Relaxed structures: Co3O4

In Co3O4, every Co atom was replaced by Fe or Ni. Each began in the structure of Co3O4, and the atoms and the lattice relaxed within its symmetry.

Ni3O4 (Fd-3m), relaxed in PBEsol (VASP):
{"group": "Fd-3m", "origin": 2, "cell": {"a": 8.012}, "sites": [["Ni", "8b", 0.125, 0.125, 0.625], ["Ni", "16c", 0, 0, 0], ["O", "32e", 0.0103, 0.0103, 0.2397]]}
